Relaxed structures: SnSiO4

In SnSiO4, every Sn atom was replaced by Ge, Zr, Hf or W. Each began in the structure of SnSiO4, and the atoms and the lattice relaxed within its symmetry.

WSiO4 (F-43m), unstable to distortion according to a learned potential, relaxed in PBE (VASP):
{"group": "F-43m", "cell": {"a": 8.157}, "sites": [["O", "16e", 0.1348, 0.1348, 0.6348], ["Si", "4d", 0.25, 0.25, 0.75], ["W", "4b", 0, 0, 0.5]]}
